Relaxed structures: Ni5Pd

In Ni5Pd, the spins of the Ni atoms were started parallel, alternating in sign from one plane of Ni to the next, or absent. Indices refer to the conventional cell of the ordered crystal (P4/mmm). On the cubic axes of the simpler crystal in which Pd and Ni aren't told apart, (110) is of the type {100}. The atoms, the lattice and the sizes of the moments relaxed in each state.

Ni5Pd (P4/mmm), spins ferromagnetic, relaxed in r2SCAN:
{"group": "P4/mmm", "cell": {"a": 2.55, "c": 10.462}, "sites": [["Ni", "1d", 0.5, 0.5, 0.5], ["Ni", "2g", 0, 0, 0.3405], ["Ni", "2h", 0.5, 0.5, 0.1833], ["Pd", "1a", 0, 0, 0]]}

Ni5Pd (P4/mmm), spins ferromagnetic, relaxed in PBEsol:
{"group": "P4/mmm", "cell": {"a": 2.538, "c": 10.401}, "sites": [["Ni", "1d", 0.5, 0.5, 0.5], ["Ni", "2g", 0, 0, 0.3406], ["Ni", "2h", 0.5, 0.5, 0.1826], ["Pd", "1a", 0, 0, 0]]}

Ni5Pd (P4/mmm), spins ferromagnetic, relaxed in r2SCAN+rVV10:
{"group": "P4/mmm", "cell": {"a": 2.541, "c": 10.421}, "sites": [["Ni", "1d", 0.5, 0.5, 0.5], ["Ni", "2g", 0, 0, 0.3404], ["Ni", "2h", 0.5, 0.5, 0.1831], ["Pd", "1a", 0, 0, 0]]}

Ni5Pd (P4/mmm), no spin, relaxed in r2SCAN:
{"group": "P4/mmm", "cell": {"a": 2.586, "c": 10.049}, "sites": [["Ni", "1d", 0.5, 0.5, 0.5], ["Ni", "2g", 0, 0, 0.3435], ["Ni", "2h", 0.5, 0.5, 0.1868], ["Pd", "1a", 0, 0, 0]]}

Ni5Pd (P4/mmm), no spin, relaxed in PBEsol:
{"group": "P4/mmm", "cell": {"a": 2.559, "c": 10.164}, "sites": [["Ni", "1d", 0.5, 0.5, 0.5], ["Ni", "2g", 0, 0, 0.3424], ["Ni", "2h", 0.5, 0.5, 0.1845], ["Pd", "1a", 0, 0, 0]]}

Ni5Pd (P4/mmm), no spin, relaxed in r2SCAN+rVV10:
{"group": "P4/mmm", "cell": {"a": 2.577, "c": 10.01}, "sites": [["Ni", "1d", 0.5, 0.5, 0.5], ["Ni", "2g", 0, 0, 0.3434], ["Ni", "2h", 0.5, 0.5, 0.1866], ["Pd", "1a", 0, 0, 0]]}
